Relaxed structures: Cs2AuH5

In Cs2AuH5, every Cs atom was replaced by Na, K or Rb. Each began in the structure of Cs2AuH5, and the atoms and the lattice relaxed within its symmetry.

Cs2AuH5 (I4mm), relaxed in PBEsol+D3 (SIESTA):
{"group": "I4mm", "cell": {"a": 6.081, "c": 9.188}, "sites": [["Au", "2a", 0, 0, 0.2376], ["Cs", "4b", 0, 0.5, 0.001], ["H", "2a", 0, 0, 0.0291], ["H", "8c", 0.1904, 0.1904, 0.2552]]}

K2AuH5 (I4mm), relaxed in PBEsol (our DFT code):
{"group": "I4mm", "cell": {"a": 5.643, "c": 8.478}, "sites": [["Au", "2a", 0, 0, 0.2389], ["H", "2a", 0, 0, 0.017], ["H", "8c", 0.2049, 0.2049, 0.2584], ["K", "4b", 0, 0.5, 0.5]]}

Rb2AuH5 (I4mm), relaxed in PBEsol+D3 (SIESTA):
{"group": "I4mm", "cell": {"a": 5.8, "c": 8.778}, "sites": [["Au", "2a", 0, 0, 0.238], ["H", "2a", 0, 0, 0.0209], ["H", "8c", 0.1996, 0.1996, 0.2572], ["Rb", "4b", 0, 0.5, 0.0009]]}

Rb2AuH5 (I4mm), held on the lattice of Cs2AuH5, relaxed in r2SCAN (our DFT code):
{"group": "I4mm", "cell": {"a": 6.278, "c": 9.412}, "sites": [["Au", "2a", 0, 0, 0.2384], ["H", "2a", 0, 0, 0.0344], ["H", "8c", 0.1838, 0.1838, 0.2555], ["Rb", "4b", 0, 0.5, 0.4973]]}

Rb2AuH5 (I4mm), held on the lattice of Cs2AuH5, relaxed in PBEsol (our DFT code):
{"group": "I4mm", "cell": {"a": 6.195, "c": 9.28}, "sites": [["Au", "2a", 0, 0, 0.2367], ["H", "2a", 0, 0, 0.034], ["H", "8c", 0.1867, 0.1867, 0.2559], ["Rb", "4b", 0, 0.5, 0.4976]]}

Rb2AuH5 (I4mm), held on the lattice of Cs2AuH5, relaxed in PBEsol+D3 (SIESTA):
{"group": "I4mm", "cell": {"a": 6.082, "c": 9.188}, "sites": [["Au", "2a", 0, 0, 0.2365], ["H", "2a", 0, 0, 0.0294], ["H", "8c", 0.1905, 0.1905, 0.2565], ["Rb", "4b", 0, 0.5, 0.4987]]}
